Crystal record: Al4B2As5Sb (P3m1)

This crystal was built from Ga4B2As5Sb (P3m1; itself made from GaAs by substitution) by replacing Ga by Al.

How was it computed?
We optimised the atoms and lattice with plane-wave r2SCAN in VASP, keeping the symmetry. For comparison we relaxed it with PBEsol (VASP).

Computing times, on virtual CPUs of a shared Intel Xeon server
Method | k-points | One run
r2SCAN (VASP) | 7×7×1 | not given
PBEsol (VASP) | 7×7×1 | not given
rSCAN (GPAW) | 7×7×1 | 3.9 min on 2 CPUs
One run is the wall time to compute the 12-atom cell from scratch, at fixed geometry with those k-points, plus any analysis of its bands, orbitals and charges, which differs between methods.

The hardness isn't simulated, but is estimated as 0.151 times the shear modulus, by Teter's empirical rule. In tests on known covalent crystals, that was typically within 20% of the measured hardness, and at times 50% off. It leaves out the hardening of real samples by alloying, dopants and other defects.

Where are the atoms?
data_Al4B2As5Sb
_symmetry_space_group_name_H-M 'P3m1'
_symmetry_Int_Tables_number 156
_cell_length_a 3.872
_cell_length_b 3.872
_cell_length_c 19.259
_cell_angle_alpha 90
_cell_angle_beta 90
_cell_angle_gamma 120
loop_
_atom_site_label
_atom_site_fract_x
_atom_site_fract_y
_atom_site_fract_z
B1 0 0 0.0121
B2 0.3333 0.6667 0.1516
Al1 0.6667 0.3333 0.306
Al2 0 0 0.5068
Al3 0.3333 0.6667 0.6794
Al4 0.6667 0.3333 0.8524
As1 0 0 0.1191
As2 0.3333 0.6667 0.2602
As3 0 0 0.6328
As4 0.3333 0.6667 0.8058
As5 0.6667 0.3333 0.9799
Sb1 0.6667 0.3333 0.4436

What does the calculation predict?
Property | Method and value
Formation energy (eV/atom) | r2SCAN gives −0.146, PBEsol gives −0.008
Volume per atom (Å³) | r2SCAN gives 20.84, PBEsol gives 20.72
Bulk modulus (GPa) | r2SCAN gives 79, PBEsol gives 77
Vickers hardness estimate (GPa) | r2SCAN gives 6.9, PBEsol gives 6.3

It has no band gap in r2SCAN. The machine-learned potential SevenNet-0 disagrees on the Vickers hardness estimate, giving 4.2 GPa. The hybrid HSE06 in the program VASP has no result, as it failed a test of convergence. The hybrid HSE03 in the program VASP has no result, as it failed a test of convergence.

What is known of its stability?
At 0 K, PBEsol finds no imaginary vibration at the zone centre.